Relaxed structures: SiGe7

One point defect at a time was put into SiGe7: Ge vacancy (site 5 of 7); Ge vacancy (site 6 of 7). The perfect cell has 32 atoms. Its lattice was held, and the atoms relaxed.

A neutral Ge vacancy (site 5 of 7) in SiGe7 (Cm), 32-atom cell, relaxed in PBE (GPAW):
31
Lattice="-0.0016 6.986 4.0336 -0.0016 6.986 -4.0336 -13.3092 -0.0001 -4.0336" pbc="T T T"
Ge -9.494 5.831 -6.05
Ge -10.428 8.132 -6.05
Ge -12.94 8.185 -6.05
Ge -7.002 9.238 -4.12
Ge -9.533 9.298 -4.056
Ge -9.532 2.312 -4.011
Ge -12.906 4.65 -4.019
Ge -10.378 4.654 -4.038
Ge -6.307 4.654 -4.034
Ge -12.907 11.636 -4.048
Ge -10.38 11.64 -4.029
Ge -5.855 1.064 -2.017
Ge -9.538 5.829 -2.017
Si -7.082 5.813 -2.017
Ge -2.921 5.806 -2.017
Ge -0.424 5.818 -2.017
Ge -6.282 8.119 -2.017
Ge -3.786 8.124 -2.017
Ge -12.933 8.213 -2.017
Ge -10.401 8.163 -2.017
Si -7.022 12.839 -2.017
Ge -2.918 2.335 0.001
Si -0.456 2.359 0.016
Ge -6.307 4.654 0
Ge -3.808 4.67 -0.003
Ge -2.92 9.321 -0.001
Si -0.457 9.345 -0.016
Ge -3.81 11.656 0.003
Ge -7.002 9.238 0.086
Ge -3.036 5.942 2.017
Ge -0.499 5.856 2.017

A neutral Ge vacancy (site 6 of 7) in SiGe7 (Cm), 32-atom cell, relaxed in PBE (GPAW):
31
Lattice="-0.0016 6.986 4.0336 -0.0016 6.986 -4.0336 -13.3092 -0.0001 -4.0336" pbc="T T T"
Ge -12.926 8.147 -6.069
Ge -10.397 8.149 -6.072
Ge -9.499 5.821 -6.037
Ge -9.513 2.36 -4.034
Ge -12.935 4.624 -4.034
Ge -10.416 4.665 -4.034
Ge -5.923 4.76 -4.034
Ge -9.584 9.305 -4.034
Ge -7.087 9.325 -4.034
Ge -12.901 11.591 -4.034
Ge -10.379 11.649 -4.034
Si -7.017 5.822 -2.062
Ge -3.022 5.765 -2.119
Ge -6.268 1.159 -2.032
Ge -9.499 5.821 -2.031
Ge -0.501 5.796 -2.029
Ge -12.926 8.147 -1.999
Ge -10.397 8.149 -1.995
Ge -6.27 8.145 -2.001
Ge -3.773 8.152 -2.036
Si -7.018 12.808 -1.972
Ge -2.887 2.346 0
Si -0.427 2.323 0
Ge -6.294 4.707 0
Ge -3.792 4.664 0
Ge -2.88 9.288 0
Si -0.424 9.271 0
Ge -6.987 9.436 0
Ge -0.501 5.796 2.029
Ge -3.773 8.152 2.036
Ge -3.022 5.765 2.119
